Relaxed structures: InGa6AlN8

One point defect at a time was put into InGa6AlN8: Ga vacancy (site 1 of 3); Ga vacancy (site 2 of 3). The perfect cell has 32 atoms. Its lattice was held, and the atoms relaxed.

InGa6AlN8 (P-42m), relaxed in PBE (VASP):
{"group": "P-42m", "cell": {"a": 4.595, "c": 9.172}, "sites": [["Al", "1c", 0, 0, 0.5], ["Ga", "1b", 0.5, 0.5, 0.5], ["Ga", "1d", 0.5, 0.5, 0], ["Ga", "4m", 0, 0.5, 0.2589], ["In", "1a", 0, 0, 0], ["N", "4n", 0.2422, 0.2422, 0.3824], ["N", "4n", 0.2665, 0.2665, 0.8631]]}

A neutral Ga vacancy (site 1 of 3) in InGa6AlN8 (P-42m), 32-atom cell, spin-polarized, relaxed in PBE (VASP):
{"group": "I-4m2", "cell": {"a": 6.498, "c": 18.343}, "sites": [["Al", "2a", 0, 0, 0], ["Al", "2b", 0, 0, 0.5], ["Ga", "2d", 0, 0.5, 0.75], ["Ga", "4f", 0, 0.5, 0.0027], ["Ga", "16j", 0.246, 0.2516, 0.6191], ["In", "4e", 0, 0, 0.252], ["N", "8i", 0, 0.2394, 0.1728], ["N", "8i", 0, 0.2397, 0.4409], ["N", "8i", 0, 0.2466, 0.9438], ["N", "8i", 0, 0.2678, 0.6812]]}

A neutral Ga vacancy (site 2 of 3) in InGa6AlN8 (P-42m), 32-atom cell, spin-polarized, relaxed in PBE (VASP):
31
Lattice="-4.5948 4.5948 0 -4.5948 -4.5948 0 4.5948 0 9.1717" pbc="T T T"
In -9.164 0.002 0.008
In -4.621 -0.002 0.008
N -3.549 -3.142 1.112
N -5.641 -1.453 1.112
N -1.219 -1.209 1.244
N -3.376 1.209 1.244
Ga -4.595 2.297 2.328
Ga -2.297 0 2.369
Ga -4.595 -2.297 2.477
N -3.471 -1.094 3.527
N -1.124 1.094 3.527
N -5.584 1.261 3.636
N -3.606 3.334 3.636
Ga -2.301 -2.28 4.594
Al -4.581 -0.003 4.604
Al -0.014 0.003 4.604
Ga -2.293 2.28 4.594
N 1.106 1.128 5.647
N -1.106 3.466 5.647
N -1.126 -1.098 5.703
N -3.469 1.098 5.703
Ga 2.297 0 6.744
Ga 0 -2.297 6.8
Ga -2.297 0 6.834
Ga 0 2.297 6.799
N -1.219 -3.423 7.863
N -3.358 -1.246 7.934
N 1.219 -1.172 7.863
N -1.237 1.246 7.934
Ga 2.279 -2.223 9.14
Ga 2.316 2.223 9.14
